Relaxed structures: InGaSe2

One point defect at a time was put into InGaSe2: Se vacancy (next to 3 In); Ga-on-In antisite. The perfect cell has 32 atoms. Its lattice was held, and the atoms relaxed.

InGaSe2 (P63mc), relaxed in PBE+D3(BJ) (VASP):
{"group": "P6_3mc", "cell": {"a": 3.893, "c": 16.407}, "sites": [["Ga", "2b", "1/3", "2/3", 0.6666], ["In", "2b", "1/3", "2/3", 0.8262], ["Se", "2b", "1/3", "2/3", 0.0979], ["Se", "2b", "1/3", "2/3", 0.4093]]}

A neutral Se vacancy (next to 3 In) in InGaSe2 (P63mc), 32-atom cell, relaxed in PBE+D3(BJ) (VASP):
{"group": "P3m1", "cell": {"a": 7.785, "c": 16.407}, "sites": [["Ga", "1a", 0, 0, 0.334], ["Ga", "1c", "2/3", "1/3", 0.8302], ["Ga", "3d", 0.1632, 0.3264, 0.8312], ["Ga", "3d", 0.5001, 0.0003, 0.336], ["In", "1a", 0, 0, 0.1744], ["In", "1c", "2/3", "1/3", 0.671], ["In", "3d", 0, 0.5, 0.1759], ["In", "3d", 0.1468, 0.2936, 0.6691], ["Se", "1a", 0, 0, 0.9058], ["Se", "1c", "2/3", "1/3", 0.0924], ["Se", "1c", "2/3", "1/3", 0.4046], ["Se", "3d", 0.0002, 0.5001, 0.8981], ["Se", "3d", 0.0053, 0.5026, 0.5919], ["Se", "3d", 0.1656, 0.3311, 0.4046], ["Se", "3d", 0.1673, 0.3345, 0.0923]]}

A neutral Ga-on-In antisite in InGaSe2 (P63mc), 32-atom cell, relaxed in PBE+D3(BJ) (VASP):
{"group": "P3m1", "cell": {"a": 7.785, "c": 16.407}, "sites": [["Ga", "1a", 0, 0, 0.6716], ["Ga", "1a", 0, 0, 0.8231], ["Ga", "1b", "1/3", "2/3", 0.334], ["Ga", "3d", 0.0025, 0.5013, 0.8335], ["Ga", "3d", 0.3333, 0.1666, 0.3336], ["In", "1b", "1/3", "2/3", 0.1741], ["In", "3d", 0.0056, 0.5028, 0.6746], ["In", "3d", 0.3331, 0.1665, 0.1739], ["Se", "1a", 0, 0, 0.0906], ["Se", "1a", 0, 0, 0.4024], ["Se", "1b", "1/3", "2/3", 0.5877], ["Se", "1b", "1/3", "2/3", 0.9041], ["Se", "3d", 0.3189, 0.1595, 0.5969], ["Se", "3d", 0.3279, 0.164, 0.8982], ["Se", "3d", 0.5, 0.0001, 0.0908], ["Se", "3d", 0.5003, 0.0007, 0.4027]]}
